Sc2Mn2O7 (Fd-3m)

The starting structure is Materials Project mp-17619.

Method
VASP relaxed the atoms and the lattice in PBE+U, with PBE PAW potentials (O, Sc_sv, Mn_pv), a 520 eV cutoff, Gaussian smearing of 0.05 eV, U = 3.9 eV on Mn d and 4×4×4 k-points along the computed cell's own vectors. r2SCAN was run once at that geometry, with no U, from the same starting spins. The spins are collinear and spin–orbit coupling is left out, so no moment has an orbital part. An atom's moment is the part within a sphere round it, so the atoms' moments needn't add up to the cell's. In a test, such moments on V to Ni lay typically 0.2 to 0.4 μB from measured ordered moments. In a test, a search of spin orders like the one below ended with antiparallel spins for three in four known antiferromagnets, and with parallel ones for seven in eight ferromagnets.

Computing times, on virtual CPUs of a shared server
Method | k-points | Work | Runs | Total CPU time
PBE+U (VASP) | 4×4×4 | 1 cell of 22 atoms, relaxed | 4 | 46 min
r2SCAN (VASP) | 4×4×4 | 1 cell of 22 atoms, fixed geometry | 1 | 21 min
A total includes any relaxation, mostly from another method's geometry, and further runs for band edges, spin states, other properties or references, whose cells and meshes can differ.

The PBE+U formation energy is against the pure elements, each relaxed by the same method but with no U on Mn. It includes the fitted corrections of Wang et al. (2021) that the Materials Project uses: −0.687 eV for each O and −1.668 eV for each Mn. In a test on known compounds, such values lay typically 0.05 eV per atom from measured enthalpies, and over 0.18 in one case of ten. It doesn't show whether the crystal is stable against other compounds.

Structure
The crystal is cubic (Fd-3m). Its 22-atom cell in fractional coordinates:
a, b, c = 6.86, 6.86, 6.86 Å; α, β, γ = 60°, 60°, 60°
O 0.4616 0.0384 0.0384
O 0.2116 0.7884 0.7884
O 0.0384 0.4616 0.0384
O 0.0384 0.0384 0.4616
O 0.4616 0.4616 0.0384
O 0.4616 0.0384 0.4616
O 0.7884 0.2116 0.2116
O 0.2116 0.2116 0.7884
O 0.5 0.5 0.5
O 0.75 0.75 0.75
O 0.0384 0.4616 0.4616
O 0.2116 0.7884 0.2116
O 0.7884 0.2116 0.7884
O 0.7884 0.7884 0.2116
Sc 0.625 0.625 0.625
Sc 0.125 0.625 0.625
Sc 0.625 0.125 0.625
Sc 0.625 0.625 0.125
Mn 0.125 0.125 0.125
Mn 0.625 0.125 0.125
Mn 0.125 0.625 0.125
Mn 0.125 0.125 0.625

Spin moments in μB, in the same order of atoms:
PBE+U: −0.07 −0.07 −0.07 −0.07 −0.07 −0.07 −0.07 −0.07 −0.01 −0.01 −0.07 −0.07 −0.07 −0.07 0.04 0.04 0.04 0.04 3.14 3.14 3.14 3.14
r2SCAN: −0.02 −0.02 −0.02 −0.02 −0.02 −0.02 −0.02 −0.02 0.00 0.00 −0.02 −0.02 −0.02 −0.02 0.04 0.04 0.04 0.04 2.94 2.94 2.94 2.94

Results
Property | Method and value
Net spin moment of the 22-atom cell | PBE+U gives 12.00 μB, r2SCAN gives 12.00 μB
Formation energy | PBE+U gives −2.811 eV/atom
Volume | PBE+U gives 10.38 Å³ per atom

In PBE+U the state given has parallel spins, and a gap at the computed k-points. Its spins started with sizes of 5 μB on Mn. The crystal was first relaxed from a start with parallel spins, and two other patterns of signs were then tried at that geometry. The first state is the one given. The nearest other had antiparallel spins that don't cancel, with a net moment of 6.00 μB for this cell, and lay 16 meV per atom of Mn above it. An order that wasn't tried may lie lower. The relaxation kept the symmetry of the atoms and their starting spins. Any distortions of under 0.02 Å were then averaged out.

Experiment
The measured lattice constant a is 9.586 Å (quoted by Gardner et al., 2009; one of 2 reports), while PBE+U gives 9.702 Å.